Crystal record: HfMoGe2 (Immm)

This crystal was built from HfTiGe2 (Pmm2; itself made from TiSi by substitution) by replacing Ti by Mo.

We optimised the atoms and lattice with plane-wave PBE in VASP, keeping the symmetry. We then ran LAK (VASP) on the result. For comparison we relaxed it with the machine-learned potential MACE-MPA-0.

Computing times, on virtual CPUs of a shared server
Method | k-points | One run
PBE (VASP) | 9×5×7 | 5.2 min on 1 CPU
LAK (VASP) | 9×5×7 | 6 min on 4 CPUs
MACE-MPA-0 | n/a | under 1 s on 1 CPU
One run is the wall time to compute the 8-atom cell from scratch, at fixed geometry with those k-points, plus any analysis of its bands, orbitals and charges, which differs between methods.

A machine-learned potential finds that this structure, once disturbed, distorts and gains at least 49 meV per atom. The density of states is a broadened average over interpolated bands, and can be 20% or more from the value at the Fermi level itself.

The crystal is orthorhombic (Immm). Its 8-atom cell in extended XYZ format, in Å:
8
Lattice="3.5119 0 0 0 8.0433 0 0 0 4.8994" pbc="T T T"
Mo 1.756 4.022 2.698
Mo 0 0 0.249
Ge 0 5.965 2.698
Ge 0 2.078 2.698
Ge 1.756 1.943 0.249
Ge 1.756 6.1 0.249
Hf 0 4.022 0.249
Hf 1.756 0 2.698

Property | Method and value
Formation energy (eV/atom) | PBE gives −0.175, MACE-MPA-0 gives −0.181
Volume per atom (Å³) | PBE gives 17.30, MACE-MPA-0 gives 17.14
Density of states within 0.4 eV of E_F (states/eV per atom) | PBE gives 0.53, LAK gives 0.47

It has no band gap in PBE, and the states at the Fermi level are mainly Mo d and Hf d.

At 0 K, MACE-MPA-0 finds it unstable against strain.